Relaxed structures: PdIn

In PdIn, one Pd atom in 16 was replaced by Si, Cr or Ru. All runs used one cell of 32 atoms, in which the atoms and the lattice relaxed.

Si substituting for Pd in PdIn (Pm-3m), 1 in 16, relaxed in r2SCAN:
{"group": "Fm-3m", "cell": {"a": 13.111}, "sites": [["In", "32f", 0.124, 0.124, 0.376], ["In", "32f", 0.1276, 0.1276, 0.1276], ["Pd", "4b", 0, 0, 0.5], ["Pd", "8c", 0.25, 0.25, 0.25], ["Pd", "24d", 0, 0.25, 0.25], ["Pd", "24e", 0, 0, 0.2489], ["Si", "4a", 0, 0, 0]]}

Si substituting for Pd in PdIn (Pm-3m), 1 in 16, relaxed in PBEsol:
{"group": "Fm-3m", "cell": {"a": 13.034}, "sites": [["In", "32f", 0.124, 0.124, 0.376], ["In", "32f", 0.1276, 0.1276, 0.1276], ["Pd", "4b", 0, 0, 0.5], ["Pd", "8c", 0.25, 0.25, 0.25], ["Pd", "24d", 0, 0.25, 0.25], ["Pd", "24e", 0, 0, 0.2485], ["Si", "4a", 0, 0, 0]]}

Cr substituting for Pd in PdIn (Pm-3m), 1 in 16, spin-polarized, relaxed in r2SCAN:
{"group": "Fm-3m", "cell": {"a": 13.096}, "sites": [["Cr", "4a", 0, 0, 0], ["In", "32f", 0.1241, 0.1241, 0.3759], ["In", "32f", 0.1273, 0.1273, 0.1273], ["Pd", "4b", 0, 0, 0.5], ["Pd", "8c", 0.25, 0.25, 0.25], ["Pd", "24d", 0, 0.25, 0.25], ["Pd", "24e", 0, 0, 0.2438]]}

Cr substituting for Pd in PdIn (Pm-3m), 1 in 16, spin-polarized, relaxed in PBEsol:
{"group": "Fm-3m", "cell": {"a": 13.005}, "sites": [["Cr", "4a", 0, 0, 0], ["In", "32f", 0.1244, 0.1244, 0.3756], ["In", "32f", 0.1265, 0.1265, 0.1265], ["Pd", "4b", 0, 0, 0.5], ["Pd", "8c", 0.25, 0.25, 0.25], ["Pd", "24d", 0, 0.25, 0.25], ["Pd", "24e", 0, 0, 0.2452]]}

Ru substituting for Pd in PdIn (Pm-3m), 1 in 16, relaxed in r2SCAN:
{"group": "Fm-3m", "cell": {"a": 13.049}, "sites": [["In", "32f", 0.1245, 0.1245, 0.1245], ["In", "32f", 0.1248, 0.1248, 0.3752], ["Pd", "4b", 0, 0, 0.5], ["Pd", "8c", 0.25, 0.25, 0.25], ["Pd", "24d", 0, 0.25, 0.25], ["Pd", "24e", 0, 0, 0.2474], ["Ru", "4a", 0, 0, 0]]}

Ru substituting for Pd in PdIn (Pm-3m), 1 in 16, relaxed in PBEsol:
{"group": "Fm-3m", "cell": {"a": 12.97}, "sites": [["In", "32f", 0.1246, 0.1246, 0.1246], ["In", "32f", 0.1247, 0.1247, 0.3753], ["Pd", "4b", 0, 0, 0.5], ["Pd", "8c", 0.25, 0.25, 0.25], ["Pd", "24d", 0, 0.25, 0.25], ["Pd", "24e", 0, 0, 0.2473], ["Ru", "4a", 0, 0, 0]]}

Ru substituting for Pd in PdIn (Pm-3m), 1 in 16, relaxed in HSE06:
{"group": "Fm-3m", "cell": {"a": 13.056}, "sites": [["In", "32f", 0.1243, 0.1243, 0.1243], ["In", "32f", 0.1246, 0.1246, 0.3754], ["Pd", "4b", 0, 0, 0.5], ["Pd", "8c", 0.25, 0.25, 0.25], ["Pd", "24d", 0, 0.25, 0.25], ["Pd", "24e", 0, 0, 0.2465], ["Ru", "4a", 0, 0, 0]]}
